Ta2Ru5 (R-3m)

This crystal was built from Mo2Ru5 (R-3m; itself made from Ru by substitution) by replacing Mo by Ta.

Method
Our DFT code relaxed the cell in r2SCAN, with our DFT code's soft PAW datasets, plane waves to 500 eV, Gaussian smearing of 0.1 eV. A copy was also relaxed with the hybrid HSE06 (our DFT code) and the machine-learned potential PET-OMAD-S.

Computing times, on virtual CPUs of a shared AMD EPYC server
Method | k-points | One run
r2SCAN (our DFT code) | 15×15×15 | 2.5 min on 2 CPUs
r2SCAN (VASP) | 15×15×15 | not given
r2SCAN+SOC (our DFT code) | 15×15×15 | 1.9 min on 6 CPUs
HSE06 (our DFT code) | 12×12×12 | 56 s on 16 CPUs
PET-OMAD-S | n/a | under 1 s on 1 CPU
One run is the wall time to compute the 7-atom cell from scratch, at fixed geometry with those k-points, plus any analysis of its bands, orbitals and charges, which differs between methods.

A machine-learned potential finds that this structure, once disturbed, distorts and gains at least 64 meV per atom. HSE06 tends to make a metal's bands too wide and its moments too large, so a GGA is often nearer to measurement. The density of states is a broadened average over interpolated bands, and can be 20% or more from the value at the Fermi level itself.

Properties
Property | r2SCAN | HSE06 | PET-OMAD-S
Formation energy (eV/atom) | 0.130 | 0.154 | 0.122
Volume per atom (Å³) | 14.84 | 14.63 | 14.58
Bulk modulus (GPa) | n/a | n/a | 272
Density of states at E_F (states/eV per atom) | 1.15 | 0.93 | n/a

It has no band gap in r2SCAN, and the states at the Fermi level are mainly Ru d. It has none in HSE06 either.

Stability
At 0 K, PET-OMAD-S finds no imaginary vibration at the zone centre. In r2SCAN it is unstable against its elements.

Structure
The crystal is trigonal (R-3m). Its primitive cell in POSCAR format:
Ta2Ru5
1.0
2.7601 0 0
-1.38 -2.3903 0
0 1.5935 -15.7452
Ta Ru
2 5
Direct
0.928 0.856 0.784
0.072 0.144 0.216
0.2119 0.4239 0.6358
0.6442 0.2885 0.9327
0.3558 0.7115 0.0673
0.7881 0.5761 0.3642
0.5 0 0.5